Relaxed structures: CuS

In CuS, every Cu atom was replaced by Mg, Co or Cd. Each began in the structure of CuS, and the atoms and the lattice relaxed within its symmetry.

CuS (F-43m), relaxed in OFR2 (VASP):
{"group": "F-43m", "cell": {"a": 5.144}, "sites": [["Cu", "4a", 0, 0, 0], ["S", "4c", 0.25, 0.25, 0.25]]}

CuS (F-43m), relaxed in r2SCAN+rVV10 (VASP):
{"group": "F-43m", "cell": {"a": 5.144}, "sites": [["Cu", "4a", 0, 0, 0], ["S", "4c", 0.25, 0.25, 0.25]]}

CuS (F-43m), relaxed in WC (SIESTA):
{"group": "F-43m", "cell": {"a": 5.151}, "sites": [["Cu", "4a", 0, 0, 0], ["S", "4c", 0.25, 0.25, 0.25]]}

MgS (F-43m), relaxed in rev-vdW-DF2 (VASP):
{"group": "F-43m", "cell": {"a": 5.666}, "sites": [["Mg", "4a", 0, 0, 0], ["S", "4c", 0.25, 0.25, 0.25]]}

MgS (F-43m), relaxed in OFR2 (VASP):
{"group": "F-43m", "cell": {"a": 5.623}, "sites": [["Mg", "4a", 0, 0, 0], ["S", "4c", 0.25, 0.25, 0.25]]}

MgS (F-43m), relaxed in r2SCAN+rVV10 (VASP):
{"group": "F-43m", "cell": {"a": 5.639}, "sites": [["Mg", "4a", 0, 0, 0], ["S", "4c", 0.25, 0.25, 0.25]]}

MgS (F-43m), relaxed in WC (SIESTA):
{"group": "F-43m", "cell": {"a": 5.687}, "sites": [["Mg", "4a", 0, 0, 0], ["S", "4c", 0.25, 0.25, 0.25]]}

CoS (F-43m), relaxed in r2SCAN (our DFT code):
{"group": "F-43m", "cell": {"a": 4.924}, "sites": [["Co", "4a", 0, 0, 0], ["S", "4c", 0.25, 0.25, 0.25]]}

CoS (F-43m), relaxed in rev-vdW-DF2 (VASP):
{"group": "F-43m", "cell": {"a": 4.939}, "sites": [["Co", "4a", 0, 0, 0], ["S", "4c", 0.25, 0.25, 0.25]]}

CoS (F-43m), relaxed in OFR2 (VASP):
{"group": "F-43m", "cell": {"a": 4.911}, "sites": [["Co", "4a", 0, 0, 0], ["S", "4c", 0.25, 0.25, 0.25]]}

CoS (F-43m), relaxed in r2SCAN+rVV10 (VASP):
{"group": "F-43m", "cell": {"a": 4.91}, "sites": [["Co", "4a", 0, 0, 0], ["S", "4c", 0.25, 0.25, 0.25]]}

CoS (F-43m), relaxed in HSE06 (our DFT code):
{"group": "F-43m", "cell": {"a": 4.897}, "sites": [["Co", "4a", 0, 0, 0], ["S", "4c", 0.25, 0.25, 0.25]]}

CoS (F-43m), relaxed in WC (SIESTA):
{"group": "F-43m", "cell": {"a": 4.902}, "sites": [["Co", "4a", 0, 0, 0], ["S", "4c", 0.25, 0.25, 0.25]]}

CdS (F-43m), relaxed in rev-vdW-DF2 (VASP):
{"group": "F-43m", "cell": {"a": 5.892}, "sites": [["Cd", "4a", 0, 0, 0], ["S", "4c", 0.25, 0.25, 0.25]]}

CdS (F-43m), relaxed in OFR2 (VASP):
{"group": "F-43m", "cell": {"a": 5.851}, "sites": [["Cd", "4a", 0, 0, 0], ["S", "4c", 0.25, 0.25, 0.25]]}
